Orthorhombic MgCdZn2Te4 from first principles

The starting structure is that of ZnTe (F-43m), with 1/4 of the Zn replaced by Cd and 1/4 of the Zn replaced by Mg in one ordered arrangement.

Method
HSE06: hybrid DFT (VASP), gave the structure
r2SCAN: meta-GGA DFT (VASP), relaxed for itself
PET-MAD-S 1.6: machine-learned potential, relaxed for itself

Computing times, on virtual CPUs of a shared AMD EPYC server
Method | k-points | One run
HSE06 (VASP) | 4×2×2 | 4.5 min on 6 CPUs
r2SCAN (VASP) | 6×4×4 | 5.2 min on 2 CPUs
LAK (VASP) | 6×4×4 | 16 min on 1 CPU
ωB97X (VASP) | 3×2×2 | 2.7 min on 4 CPUs
PET-MAD-S 1.6 | n/a | under 1 s on 1 CPU
One run is the wall time to compute the 8-atom cell from scratch, at fixed geometry with those k-points, plus any analysis of its bands, orbitals and charges, which differs between methods. Semilocal runs correct the energies, forces and stresses of HSE06 (VASP) for a coarse k-mesh, and a single run's time leaves them out.

Spin-orbit coupling is left out of the properties listed below, though the crystal holds Te. The HSE06 k-mesh is coarse, which can put its gap about 0.05 eV off.

Properties
Property | HSE06 | r2SCAN | PET-MAD-S 1.6
Band gap (eV) | 2.04 | 1.67 | n/a
Formation energy (eV/atom) | −0.698 | −0.673 | −0.703
Volume per atom (Å³) | 31.65 | 31.44 | 31.34
Bulk modulus (GPa) | n/a | n/a | 42
Harmonic-mean electron mass (m_e) | 0.126 | 0.125 | n/a
Harmonic-mean hole mass (m_e) | 0.27 | 0.28 | n/a

In HSE06 the gap is direct; the valence edge is mainly Te p; the conduction edge is mainly Te s and Zn s. ωB97X typically makes a semiconductor's gap 4.2 eV too wide. The hybrid ωB97X in the program VASP disagrees on the band gap, giving 6.21 eV. Local-orbital PBEsol in the program GPAW disagrees on the band gap, giving 1.05 eV.

Stability
At 0 K, PET-MAD-S 1.6 finds no imaginary vibration in a supercell of 16 atoms.

Structure
The crystal is orthorhombic (Amm2). Its primitive cell in POSCAR format:
MgCdZn2Te4
1.0
4.4592 0 0
0 4.4541 6.3749
0 -4.4541 6.3749
Mg Zn Cd Te
1 2 1 4
Direct
0 0.2488 0.2488
0.5 0.2496 0.7503
0.5 0.7503 0.2496
0 0.7511 0.7511
0 0.1369 0.6296
0 0.6296 0.1369
0.5 0.6159 0.6159
0.5 0.1178 0.1178